Crystal record: MgCo3O4 (Pm)

This crystal was modelled from MgZn3O4 (Pm; itself made from ZnO by substitution) by replacing Zn by Co.

How was it computed?
We optimised the atoms and lattice with plane-wave PBEsol in VASP, keeping the symmetry. For comparison we relaxed it with the machine-learned potential PET-OMat-S.

Computing times, on virtual CPUs of a shared server
Method | k-points | One run
PBEsol (VASP) | 8×12×7 | 4.1 min on 6 CPUs
PET-OMat-S | n/a | under 1 s on 1 CPU
One run is the wall time to compute the 8-atom cell from scratch, at fixed geometry with those k-points, plus any analysis of its bands, orbitals and charges, which differs between methods.

PBEsol often misses the gap of magnetic compounds like this one. The spins were started parallel, and another order may lie lower.

Where are the atoms?
data_MgCo3O4
_symmetry_space_group_name_H-M 'Pm'
_symmetry_Int_Tables_number 6
_cell_length_a 5.065
_cell_length_b 3.165
_cell_length_c 5.511
_cell_angle_alpha 90
_cell_angle_beta 90.73
_cell_angle_gamma 90
loop_
_atom_site_label
_atom_site_fract_x
_atom_site_fract_y
_atom_site_fract_z
O1 0.1632 0.5 0.1766
O2 0.6054 0.5 0.818
O3 0.0812 0 0.666
O4 0.6125 0 0.3412
Mg1 0.468 0 0.6647
Co1 0.5751 0.5 0.1563
Co2 0.9847 0.5 0.8661
Co3 0.9886 0 0.3111

Mg has 4 O at 1.92 to 1.96 Å; Co has 4 O at 1.87 to 2.09 Å.

What does the calculation predict?
Formation energy (eV/atom): PBEsol gives −1.136
Spin moment per atom (μB): PBEsol gives 1.12
Volume per atom (Å³): PBEsol gives 11.04, PET-OMat-S gives 12.30
Bulk modulus (GPa): PET-OMat-S gives 129

It has no band gap in PBEsol.

What is known of its stability?
At 0 K, PET-OMat-S finds no imaginary vibration in a supercell of 32 atoms.